Relaxed structures: WReS4

Sheets with different numbers of (100) layers were taken from layered WReS4, stacked as in the bulk. Indices refer to the conventional cell of the ordered crystal (Cm). On the hexagonal axes of the simpler crystal in which W and Re aren't told apart, (100) is of the type {0001}. Each sheet stands free in vacuum, and its atoms and in-plane lattice relaxed.

WReS4 (Cm), relaxed in optB88-vdW (CP2K):
{"group": "Cm", "cell": {"a": 12.573, "b": 3.186, "c": 5.542, "beta": 98.6}, "sites": [["Re", "2a", 0.0008, 0.5, 0.4822], ["S", "2a", 0.1233, 0, 0.7093], ["S", "2a", 0.1319, 0.5, 0.2108], ["S", "2a", 0.3701, 0, 0.1216], ["S", "2a", 0.3789, 0.5, 0.6268], ["W", "2a", 0.0011, 0, 0.0179]]}

A sheet of WReS4 (Cm), 1 layer, relaxed in PBE+D3(BJ) (GPAW):
6
Lattice="5.4874 0 0 0 3.1103 0 0 0 16.2639" pbc="T T F"
S 0.91 1.555 6.479
S 3.67 0 6.619
W 0.112 0 8.132
Re 2.618 1.555 8.132
S 3.67 0 9.645
S 0.91 1.555 9.786

A sheet of WReS4 (Cm), 1 layer, relaxed in optB88-vdW (CP2K):
6
Lattice="5.5546 0 0 0 3.1678 0 0 0 16.2639" pbc="T T F"
S 0.92 1.584 6.493
S 3.713 0 6.621
W 0.109 0 8.132
Re 2.66 1.584 8.132
S 3.713 0 9.644
S 0.92 1.584 9.772

A sheet of WReS4 (Cm), 2 layers, relaxed in PBE+D3(BJ) (GPAW):
12
Lattice="5.4645 0 0 0 3.1229 0 0 0 22.2994" pbc="T T F"
S 0.901 1.561 6.475
S 3.641 0 6.606
W 0.093 0 8.12
Re 2.612 1.561 8.119
S 3.641 0 9.646
S 0.897 1.561 9.761
S 5.452 0 12.541
S 2.736 1.561 12.655
Re 1.706 0 14.176
W 4.648 1.561 14.182
S 2.73 1.561 15.696
S 5.458 0 15.824

A sheet of WReS4 (Cm), 2 layers, relaxed in optB88-vdW (CP2K):
12
Lattice="5.5457 0 0 0 3.1766 0 0 0 22.2994" pbc="T T F"
S 0.917 1.588 6.406
S 3.7 0 6.531
W 0.1 0 8.041
Re 2.659 1.588 8.041
S 3.7 0 9.563
S 0.915 1.588 9.675
S 5.528 0 12.626
S 2.77 1.588 12.738
Re 1.728 0 14.256
W 4.712 1.588 14.26
S 2.766 1.588 15.77
S 5.531 0 15.894
